Relaxed structures: Sr2ScBiO6

In Sr2ScBiO6, a fraction x of the Sr atoms was replaced by Pb. Every composition used one cell of 10 atoms with 2 of these sites, and the atoms and the lattice relaxed.

Sr2ScBiO6 (R-3), relaxed in PBEsol (VASP):
{"group": "R-3", "cell": {"a": 5.829, "c": 14.05}, "sites": [["Bi", "3a", 0, 0, 0], ["O", "18f", 0, 0.5706, 0.7508], ["Sc", "3b", 0, 0, 0.5], ["Sr", "6c", 0, 0, 0.2496]]}

Sr2ScBiO6 (R-3), relaxed in r2SCAN (VASP):
{"group": "R-3", "cell": {"a": 5.847, "c": 14.119}, "sites": [["Bi", "3a", 0, 0, 0], ["O", "18f", 0.0012, 0.5682, 0.7504], ["Sc", "3b", 0, 0, 0.5], ["Sr", "6c", 0, 0, 0.2496]]}

Sr2ScBiO6 (R-3), relaxed in HSE06 (VASP):
{"group": "R-3", "cell": {"a": 5.823, "c": 14.098}, "sites": [["Bi", "3a", 0, 0, 0], ["O", "18f", 0.0026, 0.5678, 0.7501], ["Sc", "3b", 0, 0, 0.5], ["Sr", "6c", 0, 0, 0.2494]]}

SrPbScBiO6 (R3), relaxed in r2SCAN (VASP):
{"group": "R3", "cell": {"a": 5.859, "c": 14.238}, "sites": [["Bi", "3a", 0, 0, 0.9988], ["O", "9b", 0.0035, 0.4396, 0.2522], ["O", "9b", 0.0127, 0.5738, 0.7562], ["Pb", "3a", 0, 0, 0.235], ["Sc", "3a", 0, 0, 0.4977], ["Sr", "3a", 0, 0, 0.7434]]}

SrPbScBiO6 (R3), relaxed in HSE06 (VASP):
{"group": "R3", "cell": {"a": 5.835, "c": 14.232}, "sites": [["Bi", "3a", 0, 0, 0.9988], ["O", "9b", 0.0025, 0.4416, 0.2529], ["O", "9b", 0.0146, 0.5731, 0.7563], ["Pb", "3a", 0, 0, 0.2331], ["Sc", "3a", 0, 0, 0.4979], ["Sr", "3a", 0, 0, 0.7424]]}
